Relaxed structures from a DFT study of H on O's site in HfZrO4 (Cmmm)

They can include metastable forms and reference structures, such as a clean host or a free molecule. Learned potentials proposed many of the starting structures, and made any amorphous part.

A periodic cell (HHf12O47Zr12, charge -3, net moment 2 μB), relaxed in DD-RSH-CAM:
72
Lattice="6.855 -6.8707 0 -6.855 -6.8707 0 0 0 -9.7154" pbc="T T T"
Zr -3.569 -6.915 -8.228
O -0.031 -12.406 -8.101
Zr -0.055 -10.332 -8.105
O 3.436 -8.981 -8.104
O 0.014 -8.217 -8.092
Zr 3.484 -6.829 -8.127
O 0.027 -5.554 -8.098
O -3.42 -4.734 -8.072
O 3.417 -4.737 -8.128
Zr -0.043 -3.452 -8.094
O -0.042 -1.381 -8.074
O -3.328 -8.982 -7.938
O -1.322 -10.354 -6.453
O 1.32 -10.318 -6.492
Hf -6.812 -6.879 -6.49
Hf -0.03 -6.883 -6.488
O 2.116 -6.876 -6.494
O 4.766 -6.868 -6.47
Hf -3.441 -3.457 -6.492
O -1.335 -3.46 -6.462
O 1.319 -3.453 -6.485
Hf 3.426 -3.505 -6.483
O -4.791 -6.882 -6.396
O -2.057 -6.874 -6.446
O -0.009 -12.422 -4.86
Zr 0.022 -10.327 -4.86
O -3.43 -9.031 -4.86
O 3.422 -8.989 -4.86
O 0.037 -8.22 -4.86
Zr -3.37 -6.919 -4.86
Zr 3.411 -6.911 -4.86
O 0.039 -5.549 -4.86
O -3.44 -4.758 -4.86
O 3.428 -4.814 -4.859
Zr 0.011 -3.442 -4.86
O -0.029 -1.351 -4.86
O -1.322 -10.353 -3.267
O -4.792 -6.883 -3.325
O -2.057 -6.874 -3.273
O 4.765 -6.868 -3.25
O -1.335 -3.46 -3.259
O 1.32 -10.318 -3.227
Hf -6.812 -6.879 -3.23
Hf -0.031 -6.883 -3.233
O 2.116 -6.876 -3.226
Hf -3.441 -3.457 -3.228
O 1.319 -3.452 -3.235
Hf 3.426 -3.505 -3.237
O -3.328 -8.982 -1.78
O -0.034 -12.407 -1.618
Zr -0.056 -10.331 -1.614
O 3.435 -8.981 -1.616
O 0.014 -8.217 -1.628
Zr 3.484 -6.829 -1.593
O 0.026 -5.554 -1.621
O -3.421 -4.734 -1.647
O 3.417 -4.737 -1.592
Zr -0.044 -3.452 -1.625
O -0.044 -1.381 -1.645
Zr -3.569 -6.915 -1.493
O 1.299 -10.336 -0.002
O -1.364 -10.221 -0.002
Hf -3.513 -9.997 -0.002
Hf -6.642 -6.923 -0.002
Hf -0.019 -6.891 -0.002
O 2.13 -6.881 -0.002
O 4.814 -6.89 -0.001
O -2.034 -6.847 -0.002
H -4.731 -6.198 -0.002
Hf -3.464 -3.475 -0.002
O -1.349 -3.484 -0.002
O 1.297 -3.41 -0.002

A periodic cell (HHf12O47Zr12, charge -1), relaxed in DD-RSH-CAM:
72
Lattice="6.855 -6.8707 0 -6.855 -6.8707 0 0 0 -9.7154" pbc="T T T"
Zr -3.462 -6.78 -8.184
O 0.067 -12.429 -8.137
Zr 0.011 -10.298 -8.108
O -3.419 -8.983 -8.114
O 3.408 -8.981 -8.146
O 0.039 -8.204 -8.102
Zr 3.371 -6.908 -8.096
O -0.011 -5.547 -8.107
O 3.428 -4.763 -8.107
Zr -0.014 -3.442 -8.114
O -0.014 -1.324 -8.128
O -3.279 -4.738 -7.918
Hf -3.422 -10.259 -6.511
O -1.312 -10.315 -6.5
O 1.334 -10.289 -6.485
Hf 3.448 -10.201 -6.486
Hf -6.834 -6.875 -6.491
O -2.092 -6.851 -6.491
Hf -0.035 -6.87 -6.488
O 2.091 -6.857 -6.474
O 4.763 -6.86 -6.511
O -4.766 -6.849 -6.495
O -1.295 -3.359 -6.47
O 1.338 -3.432 -6.503
O -0.015 -12.413 -4.872
Zr 0.012 -10.308 -4.871
O -3.421 -8.95 -4.871
O 3.455 -8.894 -4.871
O -0.019 -8.199 -4.871
Zr -3.413 -6.803 -4.873
Zr 3.452 -6.796 -4.871
O 0 -5.533 -4.871
O -3.421 -4.707 -4.871
O 3.443 -4.729 -4.872
Zr 0.03 -3.428 -4.872
O 0.032 -1.31 -4.871
O 1.334 -10.289 -3.258
Hf 3.448 -10.202 -3.257
Hf -6.832 -6.876 -3.251
Hf -0.035 -6.87 -3.256
O 2.092 -6.857 -3.269
O -1.295 -3.362 -3.272
Hf -3.421 -10.26 -3.232
O -1.312 -10.315 -3.242
O -2.092 -6.851 -3.25
O 4.762 -6.857 -3.232
O -4.768 -6.847 -3.247
O 1.339 -3.431 -3.24
O -3.283 -4.738 -1.823
O 0.065 -12.428 -1.605
Zr 0.012 -10.299 -1.634
O -3.42 -8.983 -1.629
O 3.409 -8.98 -1.599
O 0.039 -8.205 -1.64
Zr 3.371 -6.909 -1.647
Zr -3.46 -6.781 -1.562
O -0.01 -5.547 -1.635
O 3.427 -4.763 -1.636
Zr -0.013 -3.443 -1.629
O -0.016 -1.324 -1.615
O 1.338 -10.357 -0.013
Hf -3.433 -10.296 -0.014
O -1.311 -10.315 -0.014
H -4.843 -7.239 -0.013
O -2.056 -7.005 -0.014
Hf -0.016 -6.882 -0.014
Hf 6.714 -6.875 -0.013
O 2.083 -6.849 -0.014
O 4.732 -6.85 -0.013
Hf -3.457 -3.734 -0.013
O -1.332 -3.5 -0.014
O 1.32 -3.43 -0.013

A periodic cell (HHf12O47Zr12, charge -1, net moment 2 μB), relaxed in HSE06:
72
Lattice="6.855 -6.8707 0 -6.855 -6.8707 0 0 0 -9.7154" pbc="T T T"
Zr -3.494 -6.887 -8.227
O 0.014 -12.418 -8.13
Zr 0.008 -10.301 -8.109
O 3.432 -8.976 -8.115
O 0.035 -8.21 -8.1
Zr 3.372 -6.865 -8.088
O 0.047 -5.537 -8.109
O 3.426 -4.769 -8.137
O -3.416 -4.748 -8.092
Zr 0.013 -3.448 -8.108
O 0.04 -1.327 -8.132
O -3.381 -9.004 -8.039
O -1.313 -10.345 -6.492
O 1.343 -10.312 -6.487
Hf -6.822 -6.87 -6.489
O -4.779 -6.872 -6.457
O -2.085 -6.866 -6.508
Hf -0.045 -6.871 -6.491
O 2.09 -6.874 -6.467
O 4.768 -6.876 -6.513
Hf -3.417 -3.452 -6.496
Hf 3.441 -3.472 -6.492
O -1.316 -3.423 -6.499
O 1.342 -3.443 -6.484
O -0.013 -12.416 -4.871
Zr 0.01 -10.31 -4.871
O -3.404 -9.006 -4.872
O 3.448 -8.983 -4.871
O -0.014 -8.209 -4.871
Zr -3.398 -6.895 -4.874
Zr 3.461 -6.897 -4.871
O -0.01 -5.537 -4.87
O -3.406 -4.764 -4.871
O 3.449 -4.797 -4.871
Zr 0.007 -3.436 -4.871
O -0.021 -1.334 -4.871
O -1.313 -10.343 -3.251
O 1.343 -10.313 -3.255
Hf -6.822 -6.871 -3.254
O -4.779 -6.872 -3.284
Hf -0.045 -6.871 -3.252
O 2.09 -6.875 -3.275
Hf 3.442 -3.472 -3.251
O 1.342 -3.441 -3.258
O -2.085 -6.866 -3.235
O 4.767 -6.875 -3.229
Hf -3.417 -3.451 -3.247
O -1.316 -3.423 -3.243
O -3.381 -9.004 -1.704
Zr 3.372 -6.865 -1.654
O 0.012 -12.418 -1.613
Zr 0.009 -10.301 -1.633
O 3.431 -8.976 -1.628
O 0.036 -8.21 -1.642
O 0.046 -5.537 -1.633
O 3.425 -4.769 -1.607
O -3.417 -4.747 -1.65
Zr 0.013 -3.447 -1.634
O 0.038 -1.327 -1.61
Zr -3.492 -6.887 -1.521
O -1.322 -10.283 -0.014
O 1.341 -10.32 -0.013
Hf -3.427 -10.204 -0.014
O -2.004 -6.879 -0.013
Hf 0.003 -6.879 -0.014
O 2.1 -6.889 -0.013
O 4.725 -6.883 -0.013
Hf 6.717 -6.874 -0.013
H -4.896 -6.709 -0.016
Hf -3.424 -3.466 -0.014
O -1.317 -3.444 -0.013
O 1.348 -3.403 -0.014
